Monoclinic Zr4Co4AlGa from first principles

Zr4Co4AlGa was derived from Zr2Co2Al (Immm) by replacing 50% of the Al by Ga in an ordered pattern.

How was it computed?
The geometry is from r2SCAN (VASP, 450 eV cutoff) under symmetry constraints. Values from PBEsol (VASP) and the machine-learned potential PET-OMat-S follow a separate relaxation.

Computing times, on virtual CPUs of a shared Intel Xeon server
Method | k-points | One run
r2SCAN (VASP) | 8×8×8 | not given
r2SCAN (GPAW) | 8×8×8 | 23 min on 8 CPUs
PBEsol (VASP) | 8×8×8 | not given
PET-OMat-S | n/a | under 1 s on 1 CPU
One run is the wall time to compute the 10-atom cell from scratch, at fixed geometry with those k-points, plus any analysis of its bands, orbitals and charges, which differs between methods.

The properties listed below are for a state with no moment on Co. The density of states is a broadened average over interpolated bands, and can be 20% or more from the value at the Fermi level itself. The k-mesh alone can make changes of about 3% in the density of states, so its trend here is hardly resolved.

What does the calculation predict?
Formation energy (eV/atom): r2SCAN gives −0.408, PBEsol gives −0.505, PET-OMat-S gives −0.487
Volume per atom (Å³): r2SCAN gives 15.75, PBEsol gives 15.43, PET-OMat-S gives 16.03
Bulk modulus (GPa): PET-OMat-S gives 141
Density of states within 0.4 eV of E_F (states/eV per atom): r2SCAN gives 0.87, PBEsol gives 0.94

It has no band gap in r2SCAN, and the states at the Fermi level are mainly Co d and Zr d.

What is known of its stability?
At 0 K, PET-OMat-S finds no imaginary vibration in a supercell of 80 atoms.

Where are the atoms?
The crystal is monoclinic (C2/m). Its primitive cell in extended XYZ format, in Å:
10
Lattice="1.9999 -2.6107 -3.7731 -1.9999 -2.6107 3.7731 -5.9955 -2.6107 -3.7709" pbc="T T T"
Ga -3.997 -2.611 -3.771
Al 0.001 -2.611 -3.773
Co -0.006 -3.816 -0.001
Co -3.992 -3.816 0.002
Co -0.006 -1.405 -0.001
Co -1.992 -4.016 -3.771
Zr -3.985 -5.221 -5.31
Zr -2.01 -2.611 -1.53
Zr -4.009 -5.221 -2.233
Zr -1.988 -2.611 1.531